Relaxed structures: InAs

In InAs, one As atom in 16 was replaced by Si, P or Ge. All runs used one cell of 32 atoms, in which the atoms and the lattice relaxed.

InAs (Fm-3m), relaxed in r2SCAN+D3(BJ)+SOC (our DFT code):
{"group": "Fm-3m", "cell": {"a": 5.648}, "sites": [["As", "4b", 0, 0, 0.5], ["In", "4a", 0, 0, 0]]}

InAs (Fm-3m), relaxed in HISS (our DFT code):
{"group": "Fm-3m", "cell": {"a": 5.641}, "sites": [["As", "4b", 0, 0, 0.5], ["In", "4a", 0, 0, 0]]}

Si substituting for As in InAs (Fm-3m), 1 in 16, relaxed in r2SCAN (our DFT code):
{"group": "Im-3m", "cell": {"a": 11.365}, "sites": [["As", "6b", 0, 0, 0.5], ["As", "24h", 0, 0.2506, 0.2506], ["In", "8c", 0.25, 0.25, 0.25], ["In", "12d", 0, 0.25, 0.5], ["In", "12e", 0, 0, 0.2507], ["Si", "2a", 0, 0, 0]]}

Si substituting for As in InAs (Fm-3m), 1 in 16, relaxed in PBEsol (our DFT code):
{"group": "Im-3m", "cell": {"a": 11.303}, "sites": [["As", "6b", 0, 0, 0.5], ["As", "24h", 0, 0.2505, 0.2505], ["In", "8c", 0.25, 0.25, 0.25], ["In", "12d", 0, 0.25, 0.5], ["In", "12e", 0, 0, 0.2505], ["Si", "2a", 0, 0, 0]]}

Si substituting for As in InAs (Fm-3m), 1 in 16, relaxed in r2SCAN+D3(BJ)+SOC (our DFT code):
{"group": "Im-3m", "cell": {"a": 11.293}, "sites": [["As", "6b", 0, 0, 0.5], ["As", "24h", 0, 0.2505, 0.2505], ["In", "8c", 0.25, 0.25, 0.25], ["In", "12d", 0, 0.25, 0.5], ["In", "12e", 0, 0, 0.2501], ["Si", "2a", 0, 0, 0]]}

Si substituting for As in InAs (Fm-3m), 1 in 16, relaxed in HISS (our DFT code):
{"group": "Im-3m", "cell": {"a": 11.285}, "sites": [["As", "6b", 0, 0, 0.5], ["As", "24h", 0, 0.2503, 0.2503], ["In", "8c", 0.25, 0.25, 0.25], ["In", "12d", 0, 0.25, 0.5], ["In", "12e", 0, 0, 0.2516], ["Si", "2a", 0, 0, 0]]}

Si substituting for As in InAs (Fm-3m), 1 in 16, relaxed in HSE06 (our DFT code):
{"group": "Im-3m", "cell": {"a": 11.347}, "sites": [["As", "6b", 0, 0, 0.5], ["As", "24h", 0, 0.2504, 0.2504], ["In", "8c", 0.25, 0.25, 0.25], ["In", "12d", 0, 0.25, 0.5], ["In", "12e", 0, 0, 0.2515], ["Si", "2a", 0, 0, 0]]}

P substituting for As in InAs (Fm-3m), 1 in 16, relaxed in r2SCAN (our DFT code):
{"group": "Im-3m", "cell": {"a": 11.344}, "sites": [["As", "6b", 0, 0, 0.5], ["As", "24h", 0, 0.2496, 0.2496], ["In", "8c", 0.25, 0.25, 0.25], ["In", "12d", 0, 0.25, 0.5], ["In", "12e", 0, 0, 0.2447], ["P", "2a", 0, 0, 0]]}

P substituting for As in InAs (Fm-3m), 1 in 16, relaxed in PBEsol (our DFT code):
{"group": "Im-3m", "cell": {"a": 11.289}, "sites": [["As", "6b", 0, 0, 0.5], ["As", "24h", 0, 0.2497, 0.2497], ["In", "8c", 0.25, 0.25, 0.25], ["In", "12d", 0, 0.25, 0.5], ["In", "12e", 0, 0, 0.2441], ["P", "2a", 0, 0, 0]]}

P substituting for As in InAs (Fm-3m), 1 in 16, relaxed in r2SCAN+D3(BJ)+SOC (our DFT code):
{"group": "Im-3m", "cell": {"a": 11.273}, "sites": [["As", "6b", 0, 0, 0.5], ["As", "24h", 0, 0.2497, 0.2497], ["In", "8c", 0.25, 0.25, 0.25], ["In", "12d", 0, 0.25, 0.5], ["In", "12e", 0, 0, 0.2448], ["P", "2a", 0, 0, 0]]}

P substituting for As in InAs (Fm-3m), 1 in 16, relaxed in HISS (our DFT code):
{"group": "Im-3m", "cell": {"a": 11.258}, "sites": [["As", "6b", 0, 0, 0.5], ["As", "24h", 0, 0.2496, 0.2496], ["In", "8c", 0.25, 0.25, 0.25], ["In", "12d", 0, 0.25, 0.5], ["In", "12e", 0, 0, 0.2447], ["P", "2a", 0, 0, 0]]}

P substituting for As in InAs (Fm-3m), 1 in 16, relaxed in HSE06 (our DFT code):
{"group": "Im-3m", "cell": {"a": 11.322}, "sites": [["As", "6b", 0, 0, 0.5], ["As", "24h", 0, 0.2495, 0.2495], ["In", "8c", 0.25, 0.25, 0.25], ["In", "12d", 0, 0.25, 0.5], ["In", "12e", 0, 0, 0.2445], ["P", "2a", 0, 0, 0]]}

Ge substituting for As in InAs (Fm-3m), 1 in 16, relaxed in r2SCAN (our DFT code):
{"group": "Im-3m", "cell": {"a": 11.379}, "sites": [["As", "6b", 0, 0, 0.5], ["As", "24h", 0, 0.2503, 0.2503], ["Ge", "2a", 0, 0, 0], ["In", "8c", 0.25, 0.25, 0.25], ["In", "12d", 0, 0.25, 0.5], ["In", "12e", 0, 0, 0.2541]]}

Ge substituting for As in InAs (Fm-3m), 1 in 16, relaxed in PBEsol (our DFT code):
{"group": "Im-3m", "cell": {"a": 11.319}, "sites": [["As", "6b", 0, 0, 0.5], ["As", "24h", 0, 0.2501, 0.2501], ["Ge", "2a", 0, 0, 0], ["In", "8c", 0.25, 0.25, 0.25], ["In", "12d", 0, 0.25, 0.5], ["In", "12e", 0, 0, 0.2541]]}

Ge substituting for As in InAs (Fm-3m), 1 in 16, relaxed in r2SCAN+D3(BJ)+SOC (our DFT code):
{"group": "Im-3m", "cell": {"a": 11.307}, "sites": [["As", "6b", 0, 0, 0.5], ["As", "24h", 0, 0.2501, 0.2501], ["Ge", "2a", 0, 0, 0], ["In", "8c", 0.25, 0.25, 0.25], ["In", "12d", 0, 0.25, 0.5], ["In", "12e", 0, 0, 0.2535]]}

Ge substituting for As in InAs (Fm-3m), 1 in 16, relaxed in HISS (our DFT code):
{"group": "Im-3m", "cell": {"a": 11.302}, "sites": [["As", "6b", 0, 0, 0.5], ["As", "24h", 0, 0.2499, 0.2499], ["Ge", "2a", 0, 0, 0], ["In", "8c", 0.25, 0.25, 0.25], ["In", "12d", 0, 0.25, 0.5], ["In", "12e", 0, 0, 0.2556]]}

Ge substituting for As in InAs (Fm-3m), 1 in 16, relaxed in HSE06 (our DFT code):
{"group": "Im-3m", "cell": {"a": 11.365}, "sites": [["As", "6b", 0, 0, 0.5], ["As", "24h", 0, 0.2499, 0.2499], ["Ge", "2a", 0, 0, 0], ["In", "8c", 0.25, 0.25, 0.25], ["In", "12d", 0, 0.25, 0.5], ["In", "12e", 0, 0, 0.2556]]}

Ge substituting for As in InAs (Fm-3m), 1 in 16, relaxed in LDA (CP2K):
{"group": "Im-3m", "cell": {"a": 11.248}, "sites": [["As", "6b", 0, 0, 0.5], ["As", "24h", 0, 0.2499, 0.2499], ["Ge", "2a", 0, 0, 0], ["In", "8c", 0.25, 0.25, 0.25], ["In", "12d", 0, 0.25, 0.5], ["In", "12e", 0, 0, 0.2535]]}
